BaSr2CaTe4 (P2/m)

The starting structure is a calculated one from the Alexandria database (agm004834766).

We optimised the atoms and lattice with plane-wave PBEsol in GPAW, keeping the symmetry. We then ran the hybrid HSE06 (VASP) on the result. For comparison we relaxed it with the machine-learned potential MACE-MPA-0 and r2SCAN (VASP).

Computing times, on virtual CPUs of a shared AMD EPYC server
Method | k-points | One run
PBEsol (GPAW) | 3×5×3 | 5.4 min on 2 CPUs
r2SCAN (VASP) | 3×5×3 | not given
MS-PBEl (VASP) | 3×5×3 | not given
B1WC (VASP) | 2×3×2 | not given
HSE06 (VASP) | 2×4×2 | not given
MACE-MPA-0 | n/a | under 1 s on 1 CPU
One run is the wall time to compute the 8-atom cell from scratch, at fixed geometry with those k-points, plus any analysis of its bands, orbitals and charges, which differs between methods. Semilocal runs correct the energies, forces and stresses of HSE06 (VASP) for a coarse k-mesh, and a single run's time leaves them out.

Spin-orbit coupling is left out of the properties listed below, though the crystal holds Te. The HSE06 k-mesh is coarse, which can put its gap about 0.05 eV off.

The crystal is monoclinic, P2/m (No. 10), with a = 8.124 Å, b = 4.693 Å, c = 8.127 Å, β = 109.5°. Its sites are Ca 1f (0, 1/2, 1/2); Sr 1e (1/2, 1/2, 0), 1g (1/2, 0, 1/2); Te 2m (0.246, 0, 0.737), 2n (0.255, 1/2, 0.263); Ba 1a (0, 0, 0). Ba has 6 Te at 3.38 Å; Sr has 6 Te at 3.26 to 3.38 Å; Ca has 6 Te at 3.26 Å.

Property | PBEsol | HSE06 | MACE-MPA-0 | r2SCAN
Band gap (eV) | 1.44 | 2.26 | n/a | 2.02
Formation energy (eV/atom) | −1.690 | n/a | −1.733 | −2.003
Volume per atom (Å³) | 36.52 | n/a | 38.30 | 38.13
Bulk modulus (GPa) | 36 | n/a | 35 | 35
Harmonic-mean hole mass (m_e) | 0.35 | 0.35 | n/a | 0.38
Shear modulus (GPa) | 21 | n/a | 22 | 22
Debye temperature from elasticity (K) | 206 | n/a | 211 | 210
Highest TO phonon at Γ (cm⁻¹) | 166 | n/a | 156 | 166

In PBEsol the gap is direct; the valence edge is mainly Te p; the conduction edge is mainly Sr d and Ba d.

At 0 K, PBEsol finds no imaginary vibration at the zone centre.